Hg3Zn2Te5 (R-3m)

The starting structure is that of HgTe (Fm-3m), with 2/5 of the Hg replaced by Zn in one ordered arrangement.

Structure relaxed by PBEsol in the program VASP. Also run on that structure: the hybrid HSE06 (VASP). Relaxed separately: the machine-learned potential PET-OMAD-S.

Computing times, on virtual CPUs of a shared Intel Xeon server
Method | k-points | One run
PBEsol (VASP) | 8×8×8 | 2.4 min on 4 CPUs
r2SCAN (VASP) | 8×8×8 | 5.1 min on 8 CPUs
HSE06 (VASP) | 8×8×8 | 3.8 h on 16 CPUs
PET-OMAD-S | n/a | under 1 s on 1 CPU
One run is the wall time to compute the 10-atom cell from scratch, at fixed geometry with those k-points, plus any analysis of its bands, orbitals and charges, which differs between methods. HSE06 (VASP) takes its exact exchange from every second k-point along each axis.

A machine-learned potential finds that this structure, once disturbed, distorts and gains at least 107 meV per atom. HSE06 tends to make a metal's bands too wide and its moments too large, so a GGA is often nearer to measurement. The density of states is a broadened average over interpolated bands, and can be 20% or more from the value at the Fermi level itself. A review of the runs doubts the density of states, as the k-mesh, or the interpolation on it, may be too coarse.

data_Hg3Zn2Te5
_symmetry_space_group_name_H-M 'R-3m'
_symmetry_Int_Tables_number 166
_cell_length_a 4.132
_cell_length_b 4.132
_cell_length_c 51.463
_cell_angle_alpha 90
_cell_angle_beta 90
_cell_angle_gamma 120
loop_
_atom_site_label
_atom_site_fract_x
_atom_site_fract_y
_atom_site_fract_z
Zn1 0 0 0.1011
Te1 0 0 0.2028
Te2 0 0 0.4042
Te3 0 0 0
Hg1 0 0 0.5
Hg2 0 0 0.2985

Property | Method and value
Formation energy (eV/atom) | PBEsol gives −0.094, PET-OMAD-S gives −0.102
Volume per atom (Å³) | PBEsol gives 25.37, PET-OMAD-S gives 25.28
Density of states at E_F (states/eV per atom) | PBEsol gives 0.53, HSE06 gives 0.39

It has no band gap in PBEsol, and the states at the Fermi level are mainly Te p. It has none in HSE06 either.

At 0 K, PET-OMAD-S finds a vibration that is very soft or unstable.